Relaxed structures from a DFT study of B on O's site in SrTiO3 (Pm-3m)

They can include metastable forms and reference structures, such as a clean host or a free molecule. Learned potentials proposed many of the starting structures, and made any amorphous part.

A periodic cell (BO35Sr12Ti12, charge -3), relaxed in HSE06:
60
Lattice="3.9067 7.8133 3.9067 3.9067 3.9067 -7.8133 -3.9067 7.8133 -3.9067" pbc="T T T"
Ti 1.949 13.726 -9.768
O 1.896 11.675 -9.666
Sr -0.01 11.741 -7.866
Sr 3.906 3.93 -7.779
O 1.954 9.662 -7.813
O 2.065 13.803 -7.775
Sr 3.922 15.671 -7.781
O -1.774 7.84 -5.965
Ti 1.963 5.911 -5.866
B 3.909 6.009 -5.867
O 3.913 9.574 -5.877
Ti 1.933 9.746 -5.858
O 0.016 10.007 -5.941
O 2.146 11.743 -5.945
O -0.008 13.494 -5.945
Ti 1.972 13.691 -5.917
O 3.905 13.87 -5.863
O 1.655 7.885 -5.758
Ti -1.933 9.781 -5.818
O 5.672 11.753 -5.772
Ti 5.841 13.692 -5.807
O 1.789 15.628 -5.759
O 3.897 17.454 -5.836
O -1.757 9.677 -3.961
Sr 0.031 11.742 -3.964
O 1.913 2.054 -3.912
O 1.775 5.762 -3.857
O -1.977 5.963 -3.894
Sr -0.014 7.801 -3.865
Sr 3.927 7.867 -3.873
O 5.867 9.67 -3.911
O 1.956 9.883 -3.922
Sr 3.892 11.727 -3.917
O 1.888 13.593 -3.913
O 5.74 13.806 -3.948
Sr 3.881 15.667 -3.927
O -1.801 3.913 -2.065
O 5.902 11.68 -2.065
Ti 1.956 5.868 -2.002
O 2.158 7.789 -2.043
O 3.906 9.924 -1.976
O -1.628 11.79 -2.05
O 3.756 13.456 -1.976
Ti 1.96 13.68 -1.977
O 1.802 3.91 -1.854
Ti -1.94 5.915 -1.946
O 0 6.005 -1.891
O 0.136 9.505 -1.914
Ti 1.923 9.771 -1.929
Ti 5.83 9.824 -1.95
O 1.716 11.721 -1.865
O -0.023 13.939 -1.941
Sr -0.016 3.955 -0.05
O 1.985 5.971 0.003
Sr 0.023 7.814 0.019
Sr 3.913 7.84 0.013
O 2.021 9.686 0.005
Sr 3.887 11.715 -0.01
Ti 1.994 5.838 1.935
O 3.926 9.621 2.04

A periodic cell (BO35Sr12Ti12, charge -1, net moment 2 μB), relaxed in HSE06:
60
Lattice="3.9067 7.8133 3.9067 3.9067 3.9067 -7.8133 -3.9067 7.8133 -3.9067" pbc="T T T"
O -0.01 9.986 -9.755
Sr 3.897 7.858 -7.812
O 1.939 9.77 -7.814
O 2.044 13.716 -7.801
Sr 0.003 11.658 -7.733
Ti 1.833 5.799 -5.852
B 3.898 5.771 -5.856
O -0.129 6.17 -5.899
O 5.787 7.852 -5.891
O -0.006 9.661 -5.888
Ti 1.949 9.721 -5.86
O 3.915 9.892 -5.888
O 1.823 11.745 -5.875
O 3.907 13.539 -5.866
Ti 1.97 13.667 -5.905
O 5.697 15.648 -5.879
O 2.037 7.858 -5.832
Ti -1.965 9.756 -5.834
Ti 5.851 13.679 -5.821
O 2.114 15.647 -5.842
Sr 3.875 11.703 -3.961
O 1.933 2.001 -3.902
O 1.815 5.84 -3.897
O -1.97 5.9 -3.894
Sr 0.014 7.821 -3.924
Sr 3.915 7.851 -3.899
O -1.839 9.749 -3.915
O 1.986 9.813 -3.915
O 5.861 9.772 -3.909
Sr 0.02 11.738 -3.921
O 1.893 13.675 -3.923
O 5.765 13.696 -3.922
Sr 3.891 15.652 -3.932
Sr -0.026 3.882 -3.85
Ti -1.938 5.891 -1.959
Ti 1.952 5.864 -1.976
O 3.896 6.008 -2.043
O 1.805 7.822 -1.979
O 3.934 9.585 -1.959
Ti -1.86 9.743 -1.963
O 5.58 11.722 -1.978
Ti 1.958 13.672 -1.985
O 1.736 15.677 -1.982
O -0.006 2.145 -1.866
O 2.09 3.928 -1.922
O -0.012 5.701 -1.914
O -1.694 7.815 -1.927
Ti 1.971 9.783 -1.938
Ti 5.845 9.775 -1.948
O 0.141 10.003 -1.929
O 2.184 11.758 -1.937
O -0.006 13.548 -1.94
Sr -0.01 15.569 -0.075
O 1.982 5.907 -0.012
Sr 0.044 7.807 0.024
Sr 3.9 7.809 -0.019
O 2.016 9.768 0.011
Sr 0.018 11.738 0.012
Ti 1.964 5.831 1.939
O 2.093 7.832 1.961

A periodic cell (BO35Sr12Ti12, charge +1), relaxed in HSE06:
60
Lattice="3.9067 7.8133 3.9067 3.9067 3.9067 -7.8133 -3.9067 7.8133 -3.9067" pbc="T T T"
Ti 1.95 9.62 -9.766
O 1.019 12.261 -9.745
O 1.963 9.89 -7.864
O 2.03 5.855 -7.795
O -1.949 9.751 -7.788
Sr 3.931 11.701 -7.774
O 2.08 13.769 -7.809
Sr 3.938 15.669 -7.747
Sr -0.115 11.584 -7.621
Ti 1.919 5.898 -5.873
O 1.883 7.825 -5.918
O 3.934 9.627 -5.885
O 2.096 11.721 -5.856
O 0.026 13.52 -5.88
Ti 5.841 13.613 -5.854
Ti 1.958 13.721 -5.916
B 4.073 5.495 -5.831
O -1.838 7.824 -5.829
Ti -1.989 9.733 -5.832
O 0.023 9.848 -5.841
Ti 1.973 9.787 -5.849
O 5.729 11.732 -5.834
O 3.953 13.82 -5.798
O 1.831 15.603 -5.823
O 3.912 17.414 -5.829
Sr 0.054 7.799 -3.984
Sr 0.079 11.789 -3.986
O 2.006 5.893 -3.939
O -2.018 5.964 -3.853
Sr 3.938 7.857 -3.868
O 5.874 9.741 -3.919
O 1.99 9.774 -3.915
O -1.895 9.865 -3.896
Sr 3.887 11.716 -3.887
O 1.964 13.656 -3.882
Sr 3.846 15.624 -3.885
O 1.809 3.933 -1.987
Ti 1.954 5.893 -1.972
O -0.037 6.108 -1.992
O 2.168 7.781 -1.959
O 0.089 9.368 -1.963
Ti -1.703 9.983 -1.986
O -1.662 11.799 -1.973
Ti 1.955 13.647 -1.983
O -0.012 13.846 -2.008
O -1.775 3.932 -1.949
Ti 1.989 9.741 -1.941
O 3.885 9.827 -1.945
Ti 5.875 9.817 -1.949
O 5.827 11.64 -1.949
O 1.754 11.697 -1.905
O 3.84 13.506 -1.921
Sr 0.04 3.931 -0.017
O 1.931 5.878 -0.02
Sr 3.949 7.817 -0.037
O 1.96 9.755 0.028
Sr 3.935 11.682 -0.03
Ti 1.964 5.886 1.922
O 3.913 9.649 1.973
Sr 3.822 7.691 3.744

A periodic cell (BO35Sr12Ti12, charge -2, net moment 1 μB), relaxed in HSE06:
60
Lattice="3.9067 7.8133 3.9067 3.9067 3.9067 -7.8133 -3.9067 7.8133 -3.9067" pbc="T T T"
O 1.945 11.676 -9.659
Sr 3.898 3.906 -7.801
O 1.886 5.989 -7.833
O 1.965 9.664 -7.81
Sr 0.015 11.715 -7.839
O 2.017 13.802 -7.799
Sr 3.931 15.663 -7.778
O -1.784 7.85 -5.952
O 2.128 11.738 -5.954
Ti 1.919 5.911 -5.855
B 3.914 5.99 -5.869
O 3.919 9.574 -5.87
Ti 1.939 9.741 -5.856
O 0.007 9.991 -5.906
O 0.003 13.513 -5.922
Ti 1.971 13.691 -5.906
O 3.91 13.841 -5.867
O 1.657 7.879 -5.758
Ti -1.936 9.786 -5.842
O 5.696 11.744 -5.766
Ti 5.86 13.686 -5.82
O 1.818 15.63 -5.762
O 3.904 17.493 -5.834
Sr 0.042 11.749 -3.962
O 1.922 2.053 -3.901
O 1.869 5.77 -3.899
O -1.98 5.961 -3.899
Sr -0.015 7.815 -3.863
Sr 3.933 7.887 -3.858
O -1.834 9.686 -3.919
O 5.879 9.668 -3.912
O 1.964 9.883 -3.918
Sr 3.893 11.732 -3.916
O 1.905 13.596 -3.92
Sr 3.885 15.661 -3.928
O -1.818 3.91 -2.057
O 5.87 11.678 -2.066
O -1.621 11.787 -2.051
Ti 1.974 5.877 -1.981
O 2.135 7.79 -2.049
Ti -1.905 9.825 -1.967
Ti 5.842 9.826 -1.953
O 3.905 9.887 -1.972
O 3.774 13.489 -1.981
Ti 1.957 13.688 -1.971
O -0.008 13.923 -1.955
O 1.821 3.915 -1.864
Ti -1.932 5.917 -1.948
O 0.019 5.964 -1.936
O 0.129 9.538 -1.9
Ti 1.941 9.783 -1.929
O 1.751 11.726 -1.863
Sr -0.003 3.979 -0.06
O 1.975 5.97 -0.007
Sr 0.036 7.812 0.018
Sr 3.921 7.84 0.008
O 2.026 9.683 0.012
Sr 3.892 11.723 -0.007
Ti 1.997 5.837 1.944
O 3.924 9.642 2.026

A periodic cell (BO35Sr12Ti12, net moment 3 μB), relaxed in HSE06:
60
Lattice="3.9067 7.8133 3.9067 3.9067 3.9067 -7.8133 -3.9067 7.8133 -3.9067" pbc="T T T"
O -0.011 9.962 -9.759
O 1.942 9.794 -7.814
O 2.04 13.7 -7.812
Sr 3.929 15.648 -7.786
Sr 0 11.649 -7.719
B 3.904 5.75 -5.855
Ti 1.766 5.838 -5.872
O -0.086 6.085 -5.872
O 2.024 7.847 -5.862
O 5.796 7.843 -5.862
O -0.001 9.682 -5.878
Ti 1.938 9.732 -5.861
O 3.914 9.868 -5.883
O 1.851 11.746 -5.857
O 3.906 13.574 -5.86
Ti 1.968 13.674 -5.888
O 2.082 15.652 -5.862
O 5.726 15.654 -5.857
Ti -1.97 9.754 -5.832
Ti 5.847 13.676 -5.839
Sr 3.878 11.702 -3.958
O 1.938 1.982 -3.907
Sr -0.018 3.892 -3.858
O -1.968 5.882 -3.899
O 1.847 5.88 -3.901
Sr 0.008 7.824 -3.916
Sr 3.919 7.853 -3.889
O -1.866 9.783 -3.914
O 1.981 9.786 -3.912
O 5.856 9.794 -3.908
Sr 0.015 11.74 -3.938
O 1.915 13.695 -3.913
O 5.779 13.686 -3.911
Sr 3.881 15.653 -3.932
O 2.064 3.93 -1.95
Ti -1.93 5.885 -1.956
Ti 1.954 5.861 -1.981
O 3.905 5.986 -2.024
O 1.829 7.832 -1.951
O 3.914 9.622 -1.953
O 0.091 9.954 -1.961
O 5.613 11.735 -1.959
O 2.12 11.754 -1.956
Ti 1.908 13.654 -1.976
O 1.796 15.666 -1.962
O -0.01 2.103 -1.89
O -0.007 5.736 -1.924
O -1.728 7.832 -1.947
Ti -1.767 9.764 -1.947
Ti 2.02 9.765 -1.943
Ti 5.873 9.788 -1.946
O -0.001 13.576 -1.943
Sr -0.01 15.561 -0.088
Sr -0.005 3.952 -0.02
O 1.98 5.881 -0.005
Sr 0.038 7.798 0.027
Sr 3.905 7.811 -0.012
O 1.983 9.794 0.003
Ti 1.938 5.835 1.937
O 2.064 7.835 1.944

A periodic cell (BO35Sr12Ti12, charge +2, net moment 1 μB), relaxed in HSE06:
60
Lattice="3.9067 7.8133 3.9067 3.9067 3.9067 -7.8133 -3.9067 7.8133 -3.9067" pbc="T T T"
O 0.98 12.248 -9.735
O 1.96 9.876 -7.858
O 2.006 5.849 -7.796
O -1.946 9.757 -7.786
Sr 3.941 11.701 -7.771
O 2.062 13.748 -7.83
Sr 3.946 15.673 -7.75
Sr -0.111 11.576 -7.572
Ti 1.848 5.91 -5.883
O 1.917 7.8 -5.904
O 3.935 9.641 -5.883
O 2.074 11.713 -5.859
O 0.03 13.548 -5.875
Ti 5.834 13.616 -5.871
Ti 1.951 13.733 -5.904
B 4.05 5.43 -5.834
O -1.863 7.818 -5.84
Ti -2.002 9.73 -5.824
O 0.029 9.815 -5.826
Ti 1.965 9.805 -5.849
O 5.755 11.726 -5.847
O 3.95 13.795 -5.823
O 1.856 15.604 -5.836
O 3.912 17.432 -5.833
Sr 0.051 7.811 -3.985
Sr 0.067 11.793 -3.985
Sr 0.043 3.878 -3.921
O 1.991 5.876 -3.931
O -2.01 5.963 -3.857
Sr 3.922 7.857 -3.866
O 5.88 9.746 -3.923
O -1.91 9.821 -3.87
O 2.003 9.774 -3.91
Sr 3.894 11.723 -3.903
O 1.975 13.658 -3.891
Sr 3.845 15.632 -3.89
O -1.789 3.93 -1.952
O 1.835 3.927 -1.959
Ti -1.946 5.708 -1.952
Ti 1.944 5.899 -1.971
O -0.037 6.103 -1.984
O 2.142 7.797 -1.956
O 0.075 9.438 -1.967
Ti 5.909 9.826 -1.951
Ti -1.664 9.976 -1.966
O 5.872 11.665 -1.953
O -1.715 11.772 -1.975
Ti 1.922 13.648 -1.985
O -0.003 13.8 -2.013
Ti 2.044 9.76 -1.95
O 3.906 9.838 -1.944
O 1.802 11.706 -1.913
O 3.864 13.549 -1.922
Sr 0.027 3.926 -0.02
O 1.935 5.879 -0.016
Sr 3.947 7.82 -0.042
O 1.971 9.762 0.024
Ti 1.939 5.889 1.919
O 3.914 9.668 1.98
Sr 3.826 7.682 3.702

A periodic cell (BO35Sr12Ti12, charge +4, net moment 1 μB), relaxed in HSE06:
60
Lattice="3.9067 7.8133 3.9067 3.9067 3.9067 -7.8133 -3.9067 7.8133 -3.9067" pbc="T T T"
O 1.894 11.753 -9.772
O 0.001 9.714 -9.715
O 1.121 13.669 -8.081
O 2.057 9.73 -7.843
Sr 3.934 15.678 -7.775
Sr 0.049 11.294 -7.688
O 3.869 13.682 -6.076
Ti 1.776 5.852 -6.024
O 1.923 15.614 -5.957
O 2.074 3.948 -5.865
O 2.066 7.762 -5.863
O 5.787 7.791 -5.852
Ti -2.021 9.739 -5.897
O 0.022 9.672 -5.866
O 1.926 11.745 -5.947
Ti 1.976 9.727 -5.846
O 3.908 9.821 -5.785
Ti 5.842 9.761 -5.832
O 0.029 5.853 -5.679
Ti 1.917 13.679 -5.7
O 0.006 13.68 -5.589
B 3.795 5.853 -4.641
O 2.609 5.857 -4.073
Sr 3.884 11.719 -3.966
Sr 3.9 15.64 -3.956
Sr 0.017 7.84 -3.933
O -1.995 9.783 -3.889
O 1.902 9.803 -3.908
O 5.936 9.81 -3.929
Sr 0.026 11.698 -3.928
O 2.146 13.677 -3.921
O 5.803 13.673 -3.926
Sr 3.939 8.223 -3.778
O 0.033 5.875 -2.165
Ti -1.797 9.763 -2.081
O -0.014 13.668 -2.082
O 1.984 3.912 -2.027
Ti -1.872 5.852 -1.977
O 1.981 7.813 -2.028
O 3.912 9.873 -1.988
O 1.912 11.733 -1.97
O 1.933 15.609 -1.957
O 0.006 1.95 -1.935
Ti 2.028 9.816 -1.943
Ti 5.953 9.799 -1.947
Ti 1.862 13.677 -1.891
Ti 2.03 5.872 -1.819
O -0.04 9.765 -1.82
Sr -0.015 3.941 -0.078
O 1.799 5.848 -0.027
Sr 0.021 7.76 0.021
Sr 3.909 7.854 0.018
O 5.833 9.723 -0.013
O 2.033 9.764 -0.028
Sr 3.905 11.676 0.014
O 1.831 13.682 -0.028
Ti 1.905 9.758 1.848
O 1.952 7.821 1.916
O 1.973 11.72 1.917
Sr 3.888 7.776 3.847

A periodic cell (BO35Sr12Ti12, charge +5), relaxed in DD-RSH-CAM:
60
Lattice="3.9067 7.8133 3.9067 3.9067 3.9067 -7.8133 -3.9067 7.8133 -3.9067" pbc="T T T"
O 1.83 11.764 -9.762
O 1.998 9.719 -7.867
Sr -0.002 11.28 -7.929
O 1.2 13.675 -7.9
O 1.995 5.853 -7.779
Sr 0.031 7.818 -7.83
Ti 1.811 5.855 -5.958
O 3.893 13.674 -6.03
O 5.72 7.77 -5.857
O -0.005 9.716 -5.907
Ti -1.974 9.763 -5.934
Ti 1.956 9.819 -5.909
O 3.904 9.857 -5.881
O 1.938 11.741 -5.947
O 0.009 13.672 -5.902
O 1.942 15.614 -5.949
O 3.912 17.485 -5.884
O 2.101 3.952 -5.844
O 2.089 7.747 -5.843
O 0.061 5.851 -5.728
Ti 2.101 13.684 -5.745
O 2.699 5.854 -3.963
Sr -0.028 7.88 -3.973
Sr 3.885 8.247 -4.034
O 5.897 9.812 -3.961
Sr 0.012 11.716 -3.982
O 2.06 13.674 -3.956
O -2.024 9.768 -3.866
O 1.891 9.819 -3.938
Sr 3.93 11.725 -3.94
B 3.913 5.858 -3.355
O 0.016 5.89 -2.153
Ti -1.819 9.776 -2.05
O -0.013 13.644 -2.068
O 1.932 3.906 -2.023
Ti -1.979 5.834 -2.019
O 1.943 7.815 -2.028
Ti 5.881 9.725 -2.003
Ti 2.015 9.793 -1.997
O 3.915 9.826 -2.039
O 1.943 11.728 -1.982
O 1.945 15.602 -1.976
Ti 1.822 5.88 -1.873
Ti 1.865 13.675 -1.919
O -0.066 9.778 -1.842
Sr -0.04 3.949 -0.082
O 1.889 5.855 -0.074
Sr 0.02 7.785 0.003
Sr 3.922 7.837 -0.048
O 5.828 9.71 -0.042
O 2.026 9.761 -0.041
Sr 3.889 11.653 -0.043
Sr 0.042 11.764 -0.019
O 1.867 13.676 -0.044
Ti 2.033 9.764 1.834
Ti 1.946 5.894 1.939
O 1.967 7.812 1.897
O 3.908 9.744 1.93
O 1.99 11.71 1.902
Sr 3.89 7.766 3.809

A periodic cell (BO35Sr12Ti12, charge +4, net moment 1 μB), relaxed in DD-RSH-CAM:
60
Lattice="3.9067 7.8133 3.9067 3.9067 3.9067 -7.8133 -3.9067 7.8133 -3.9067" pbc="T T T"
O 1.922 11.759 -9.791
O -0.003 9.737 -9.715
O 1.111 13.671 -8.137
O 2.043 9.74 -7.84
Sr 3.932 11.659 -7.783
Sr 3.936 15.689 -7.765
Sr 0.053 11.311 -7.669
O 3.866 13.682 -6.056
Ti 1.754 5.853 -6.039
O 2.035 3.95 -5.886
O 2.034 7.762 -5.883
O 5.816 7.785 -5.869
Ti -2.017 9.741 -5.895
O 0.024 9.683 -5.864
O 1.938 11.75 -5.932
O 1.933 15.61 -5.94
Ti 1.977 9.721 -5.845
O 3.91 9.797 -5.788
Ti 5.843 9.752 -5.826
O 0.02 5.853 -5.693
Ti 1.92 13.681 -5.678
O 0.014 13.68 -5.61
B 3.789 5.854 -4.676
O 2.61 5.857 -4.115
Sr 3.88 11.704 -3.973
Sr 3.897 15.654 -3.961
Sr 0.023 7.835 -3.933
O -1.989 9.781 -3.895
O 1.921 9.798 -3.909
O 5.918 9.799 -3.922
Sr 0.034 11.701 -3.933
O 2.125 13.675 -3.906
O 5.788 13.673 -3.929
O 1.939 17.545 -3.917
Sr 3.94 8.205 -3.758
O 0.038 5.869 -2.14
Ti -1.775 9.764 -2.1
O -0.009 13.675 -2.056
O 1.984 3.918 -2.019
Ti -1.874 5.861 -1.973
O 1.985 7.802 -2.016
O 3.906 9.858 -1.974
O 1.918 11.729 -1.961
O 1.928 15.616 -1.956
O 0.006 1.949 -1.943
Ti 2.021 9.813 -1.941
Ti 5.948 9.805 -1.943
Ti 1.867 13.677 -1.879
Ti 2.036 5.87 -1.805
O -0.031 9.765 -1.836
Sr -0.02 3.951 -0.091
O 1.825 5.854 -0.019
Sr 3.906 7.859 0.021
O 2.019 9.765 -0.024
Sr 3.903 11.673 0.028
O 1.845 13.678 -0.02
O 1.945 7.818 1.921
Ti 1.91 9.757 1.856
O 1.962 11.722 1.913
Sr 3.882 7.767 3.842

A periodic cell (BO35Sr12Ti12, charge +3), relaxed in DD-RSH-CAM:
60
Lattice="3.9067 7.8133 3.9067 3.9067 3.9067 -7.8133 -3.9067 7.8133 -3.9067" pbc="T T T"
O -0.012 9.746 -9.713
O 1.134 13.673 -8.131
O 2.049 9.753 -7.85
Sr 3.932 15.682 -7.774
Sr 0.045 11.358 -7.674
O 3.869 13.68 -6.061
Ti 1.826 5.852 -6.019
O 1.972 7.802 -5.905
Ti -2.003 9.746 -5.89
O 0.01 9.716 -5.873
Ti 1.98 9.721 -5.852
O 1.938 11.759 -5.941
O 1.932 15.601 -5.945
O 3.903 9.787 -5.783
Ti 5.862 9.75 -5.829
O 0.031 5.857 -5.651
Ti 1.919 13.679 -5.692
O 0.011 13.681 -5.579
B 3.841 5.856 -4.87
O 2.679 5.858 -4.158
Sr 3.897 11.704 -3.954
Sr 0.015 7.84 -3.934
O -1.978 9.786 -3.914
O 1.902 9.801 -3.909
O 5.921 9.783 -3.931
Sr 0.028 11.697 -3.911
O 2.148 13.675 -3.91
O 5.786 13.672 -3.931
Sr 3.914 15.653 -3.95
Sr 3.931 8.161 -3.759
O 0.036 5.855 -2.162
Ti -1.839 9.765 -2.086
O -0.001 13.689 -2.069
O 1.98 3.925 -2.038
Ti -1.868 5.87 -1.975
O -1.95 7.825 -2.002
O 1.966 7.793 -2.038
O 3.888 9.82 -1.976
O 1.922 11.725 -1.966
O 5.87 11.725 -1.998
O 1.943 15.618 -1.957
O 0.007 1.948 -1.944
Ti 1.996 9.804 -1.943
Ti 5.937 9.806 -1.945
Ti 1.907 13.68 -1.88
Ti 2.039 5.864 -1.822
O -0.047 9.765 -1.814
Sr -0.017 3.922 -0.053
O 1.806 5.863 -0.032
Sr 0.025 7.764 0.023
Sr 3.908 7.858 0.031
O 5.838 9.726 -0.013
O 2.02 9.757 -0.024
Sr 3.903 11.674 0.011
O 1.828 13.665 -0.024
O 1.949 3.904 1.917
O 1.942 7.818 1.923
Ti 1.915 9.763 1.865
O 1.957 11.715 1.918
Sr 3.888 7.79 3.873

A periodic cell (BO35Sr12Ti12, charge +2, net moment 1 μB), relaxed in DD-RSH-CAM:
60
Lattice="3.9067 7.8133 3.9067 3.9067 3.9067 -7.8133 -3.9067 7.8133 -3.9067" pbc="T T T"
O 0.981 12.283 -9.735
O 1.963 9.866 -7.862
O 1.989 5.843 -7.792
O -1.949 9.756 -7.784
O 2.075 13.76 -7.832
Sr 3.945 15.674 -7.749
Sr -0.112 11.567 -7.576
Ti 1.817 5.902 -5.884
O 1.918 7.792 -5.901
O 3.939 9.65 -5.891
Ti 1.968 9.799 -5.851
O 2.06 11.706 -5.867
O 5.775 11.72 -5.851
O 0.031 13.568 -5.894
Ti 5.846 13.609 -5.863
Ti 1.962 13.725 -5.909
B 4.047 5.449 -5.833
O -1.876 7.822 -5.831
Ti -1.996 9.732 -5.82
O 0.036 9.808 -5.831
O 3.956 13.77 -5.825
O 1.877 15.599 -5.836
O 3.911 17.459 -5.835
Sr 0.055 7.812 -3.984
Sr 0.069 11.802 -3.997
Sr 0.049 3.871 -3.921
O 1.969 5.878 -3.931
Sr 3.92 7.872 -3.86
O 5.881 9.749 -3.92
O -1.887 9.832 -3.871
O 2.004 9.774 -3.915
Sr 3.893 11.721 -3.907
O 1.969 13.659 -3.889
Sr 3.834 15.633 -3.888
O -2.01 5.952 -3.848
O -1.81 3.913 -1.95
O 1.851 3.93 -1.958
Ti 1.95 5.9 -1.978
O -0.044 6.077 -1.974
O 2.124 7.798 -1.965
O 0.08 9.462 -1.961
Ti 5.899 9.818 -1.952
Ti -1.659 9.985 -1.967
O -1.718 11.779 -1.978
Ti 1.912 13.654 -1.982
O -0.001 13.794 -2.003
Ti -1.948 5.682 -1.949
Ti 2.035 9.757 -1.946
O 3.904 9.817 -1.947
O 1.825 11.707 -1.914
O 5.854 11.662 -1.945
O 3.847 13.568 -1.926
Sr 0.026 3.932 -0.03
O 1.94 5.88 -0.018
Sr 0.047 7.794 0.047
Sr 3.948 7.819 -0.044
O 1.982 9.76 0.027
Ti 1.943 5.882 1.917
O 3.923 9.678 1.999
Sr 3.825 7.673 3.706

A periodic cell (BO35Sr12Ti12, charge +1), relaxed in DD-RSH-CAM:
60
Lattice="3.9067 7.8133 3.9067 3.9067 3.9067 -7.8133 -3.9067 7.8133 -3.9067" pbc="T T T"
Ti 1.95 9.596 -9.762
O 1.012 12.295 -9.745
O 1.968 9.877 -7.867
O 2.006 5.848 -7.795
O -1.954 9.746 -7.786
Sr 3.94 11.698 -7.773
O 2.097 13.78 -7.804
Sr 3.94 15.674 -7.748
Sr -0.115 11.577 -7.636
Ti 1.892 5.886 -5.876
O 1.886 7.813 -5.912
O 3.937 9.638 -5.891
O 0.031 9.838 -5.853
Ti 1.974 9.78 -5.853
O 2.08 11.712 -5.862
O 0.027 13.541 -5.897
Ti 5.851 13.608 -5.85
Ti 1.966 13.711 -5.918
B 4.067 5.522 -5.831
O -1.85 7.829 -5.825
Ti -1.983 9.737 -5.825
O 5.751 11.73 -5.84
O 3.957 13.794 -5.803
O 1.855 15.594 -5.82
O 3.909 17.436 -5.828
Sr 0.057 7.801 -3.98
Sr 0.079 11.797 -3.998
O 1.98 5.893 -3.937
Sr 3.936 7.866 -3.866
O 5.875 9.742 -3.917
O 1.991 9.775 -3.921
O -1.866 9.873 -3.898
Sr 3.891 11.712 -3.89
O 1.959 13.657 -3.878
Sr 3.842 15.623 -3.884
O -2.017 5.954 -3.842
O 1.831 3.936 -1.986
Ti 1.957 5.894 -1.979
O -0.044 6.085 -1.982
O 2.15 7.783 -1.968
O 0.09 9.398 -1.954
Ti -1.714 9.995 -1.985
O -1.66 11.812 -1.977
Ti 1.943 13.652 -1.976
O -0.011 13.845 -1.998
O -1.795 3.919 -1.949
Ti 1.982 9.737 -1.94
O 3.885 9.808 -1.946
Ti 5.866 9.805 -1.949
O 5.809 11.63 -1.943
O 1.777 11.698 -1.909
O 3.822 13.521 -1.924
Sr 0.044 3.931 -0.022
O 1.939 5.882 -0.023
Sr 3.947 7.817 -0.041
O 1.971 9.754 0.029
Sr 3.945 11.679 -0.028
Ti 1.968 5.882 1.921
O 3.923 9.661 1.99
Sr 3.82 7.686 3.759

A periodic cell (BO35Sr12Ti12, net moment 3 μB), relaxed in DD-RSH-CAM:
60
Lattice="3.9067 7.8133 3.9067 3.9067 3.9067 -7.8133 -3.9067 7.8133 -3.9067" pbc="T T T"
O -0.016 9.934 -9.755
O 1.946 9.794 -7.815
O 2.059 13.698 -7.813
Sr 3.927 15.65 -7.781
Sr 0.006 11.653 -7.723
Ti 1.753 5.838 -5.872
B 3.904 5.776 -5.856
O -0.098 6.044 -5.873
O 5.855 7.846 -5.864
O 1.971 7.851 -5.865
O 0.002 9.725 -5.879
Ti 1.943 9.731 -5.862
O 3.918 9.827 -5.885
O 1.891 11.748 -5.858
O 3.905 13.612 -5.86
Ti 1.965 13.675 -5.893
O 2.05 15.654 -5.861
O 5.754 15.656 -5.855
Ti -1.97 9.757 -5.828
Ti 5.847 13.677 -5.833
Sr 3.881 11.697 -3.962
O 1.936 1.982 -3.906
Sr -0.021 3.887 -3.855
O -1.975 5.882 -3.897
O 1.831 5.881 -3.899
Sr 0.007 7.82 -3.918
Sr 3.926 7.848 -3.886
O -1.847 9.79 -3.916
O 1.987 9.782 -3.913
O 5.855 9.793 -3.907
Sr 0.018 11.738 -3.942
O 1.914 13.696 -3.913
O 5.757 13.686 -3.909
Sr 3.879 15.654 -3.927
O 2.034 3.932 -1.955
Ti -1.936 5.888 -1.955
Ti 1.955 5.86 -1.985
O 3.904 5.953 -2.026
O -1.746 7.831 -1.953
O 1.87 7.83 -1.952
O 3.911 9.652 -1.957
O 0.102 9.913 -1.956
O 5.628 11.737 -1.953
O 2.077 11.754 -1.958
Ti 1.906 13.658 -1.977
O 1.829 15.67 -1.954
O -0.008 2.067 -1.889
O -0.009 5.765 -1.924
Ti -1.752 9.763 -1.947
Ti 2.02 9.764 -1.942
Ti 5.871 9.791 -1.945
O 0 13.622 -1.943
Sr -0.019 15.566 -0.08
Sr -0.009 3.947 -0.031
O 1.978 5.876 -0.006
Sr 0.038 7.792 0.026
Sr 3.906 7.809 -0.011
O 1.985 9.795 0.005
Ti 1.941 5.832 1.937
O 2.027 7.839 1.945

A periodic cell (BO35Sr12Ti12, charge -1, net moment 2 μB), relaxed in DD-RSH-CAM:
60
Lattice="3.9067 7.8133 3.9067 3.9067 3.9067 -7.8133 -3.9067 7.8133 -3.9067" pbc="T T T"
O -0.01 9.963 -9.751
Sr 3.896 7.855 -7.819
O 1.943 9.779 -7.815
O 2.063 13.71 -7.799
Sr 0.006 11.655 -7.73
Ti 1.825 5.799 -5.855
B 3.898 5.789 -5.856
O -0.139 6.137 -5.893
O 5.833 7.857 -5.885
O -0.004 9.695 -5.89
Ti 1.948 9.721 -5.861
O 3.916 9.858 -5.89
O 1.857 11.749 -5.869
O 3.905 13.57 -5.865
Ti 1.969 13.67 -5.907
O 5.721 15.649 -5.873
O 1.996 7.867 -5.84
Ti -1.962 9.761 -5.829
Ti 5.849 13.68 -5.818
O 2.087 15.65 -5.844
Sr 3.879 11.697 -3.961
O 1.932 1.994 -3.902
O 1.804 5.848 -3.895
O -1.979 5.893 -3.891
Sr 0.016 7.819 -3.926
Sr 3.918 7.849 -3.898
O -1.826 9.759 -3.918
O 1.995 9.806 -3.917
O 5.859 9.778 -3.907
Sr 0.017 11.733 -3.925
O 1.895 13.68 -3.92
O 5.746 13.689 -3.924
Sr 3.894 15.651 -3.924
Sr -0.028 3.882 -3.848
Ti -1.94 5.892 -1.957
Ti 1.948 5.863 -1.981
O 3.896 5.98 -2.045
O 1.841 7.821 -1.974
O 3.937 9.607 -1.957
Ti -1.849 9.742 -1.961
O 5.592 11.724 -1.969
Ti 1.951 13.675 -1.983
O 1.766 15.682 -1.973
O -0.005 2.113 -1.865
O 2.061 3.93 -1.932
O -0.013 5.724 -1.912
O -1.707 7.815 -1.937
Ti 1.976 9.782 -1.939
Ti 5.845 9.778 -1.946
O 0.151 9.968 -1.934
O 2.147 11.76 -1.943
O -0.011 13.585 -1.944
Sr -0.015 15.565 -0.076
O 1.98 5.899 -0.012
Sr 0.042 7.802 0.021
Sr 3.9 7.806 -0.015
O 2.014 9.775 0.009
Sr 0.014 11.739 0.01
Ti 1.966 5.828 1.939
O 2.059 7.836 1.955
